Cubic MgScRhSn from first principles

MgScRhSn was built from MgScPdSn (F-43m) by replacing Pd by Rh.

The geometry is from r2SCAN (our DFT code, 500 eV cutoff) under symmetry constraints. Values from the hybrid HSE06 (our DFT code) follow a separate relaxation.

Computing times, on virtual CPUs of a shared AMD EPYC server
Method | k-points | One run
r2SCAN (our DFT code) | 9×9×9 | 22 s on 1 CPU
r2SCAN+rVV10 (VASP) | 9×9×9 | not given
HSE06 (our DFT code) | 7×7×7 | 57 s on 2 CPUs
HISS (our DFT code) | 7×7×7 | 52 s on 2 CPUs
One run is the wall time to compute the 4-atom cell from scratch, at fixed geometry with those k-points, plus any analysis of its bands, orbitals and charges, which differs between methods.

A machine-learned potential finds that this structure, once disturbed, distorts and gains at least 29 meV per atom. The plasma energy is the unscreened one, from the bands' slopes on the Fermi surface, which was sampled on a fine grid of its own, and not on the k-mesh. It is not the plasmon's energy, which is shifted by transitions between bands. Among metals that have been measured, Drude fits to optical data mostly come within 10% of such values for simple and noble metals. They are up to about 40% lower for transition metals and their compounds, and lower still for strongly correlated ones. The product ρλ of resistivity and mean free path follows from the Fermi surface alone, which was sampled on a fine grid of its own, and not on the k-mesh. It assumes one mean free path λ for all electrons, and gives neither ρ nor λ by itself. The smaller it is, the less resistivity a thin film's or wire's surfaces add. As a guide to real films it is rough: among metals that have been measured, fits to resistivity against thickness match it for some, and are larger for most, at times tenfold. HSE06 tends to make a metal's bands too wide and its moments too large, so a GGA is often nearer to measurement.

Method | Formation energy (eV/atom) | Volume per atom (Å³) | Drude plasma energy (mean over directions), in eV | Resistivity times mean free path, ρλ (mean over directions), in 10⁻¹⁶ Ω m²
r2SCAN | −0.547 | 18.52 | 5.48 | 10.8
HSE06 | −0.605 | 18.48 | n/a | n/a

It has no band gap in r2SCAN, and the states at the Fermi level are mainly Sc d and Rh d. It has none in HSE06 or HISS either.

At 0 K, r2SCAN finds no imaginary vibration at the zone centre, though the machine-learned potential PET-OMAD-S finds it unstable, with imaginary vibration in a supercell of 32 atoms (down to 45i cm⁻¹).

The crystal is cubic (F-43m). Its primitive cell in extended XYZ format, in Å:
4
Lattice="0 3.3335 3.3335 3.3335 0 3.3335 3.3335 3.3335 0" pbc="T T T"
Mg 3.334 3.334 3.334
Sc 0 0 0
Rh 5 5 5
Sn 1.667 1.667 1.667